Relaxed structures: HfTi4NbN6

In HfTi4NbN6, every Nb atom was replaced by V, Zr or Mo. Each began in the structure of HfTi4NbN6, and the atoms and the lattice relaxed within its symmetry.

HfTi4VN6 (P4/mmm), relaxed in PBEsol:
{"group": "P4/mmm", "cell": {"a": 3.007, "c": 12.721}, "sites": [["Hf", "1a", 0, 0, 0], ["N", "1b", 0, 0, 0.5], ["N", "1c", 0.5, 0.5, 0], ["N", "2g", 0, 0, 0.1739], ["N", "2h", 0.5, 0.5, 0.3389], ["Ti", "2g", 0, 0, 0.34], ["Ti", "2h", 0.5, 0.5, 0.1776], ["V", "1d", 0.5, 0.5, 0.5]]}

HfTi4ZrN6 (P4/mmm), relaxed in PBEsol:
{"group": "P4/mmm", "cell": {"a": 3.071, "c": 12.989}, "sites": [["Hf", "1a", 0, 0, 0], ["N", "1b", 0, 0, 0.5], ["N", "1c", 0.5, 0.5, 0], ["N", "2g", 0, 0, 0.1682], ["N", "2h", 0.5, 0.5, 0.3299], ["Ti", "2g", 0, 0, 0.3261], ["Ti", "2h", 0.5, 0.5, 0.1736], ["Zr", "1d", 0.5, 0.5, 0.5]]}

HfTi4MoN6 (P4/mmm), unstable to distortion according to a learned potential, relaxed in PBEsol:
{"group": "P4/mmm", "cell": {"a": 3.031, "c": 12.806}, "sites": [["Hf", "1a", 0, 0, 0], ["Mo", "1d", 0.5, 0.5, 0.5], ["N", "1b", 0, 0, 0.5], ["N", "1c", 0.5, 0.5, 0], ["N", "2g", 0, 0, 0.1724], ["N", "2h", 0.5, 0.5, 0.3334], ["Ti", "2g", 0, 0, 0.336], ["Ti", "2h", 0.5, 0.5, 0.1748]]}
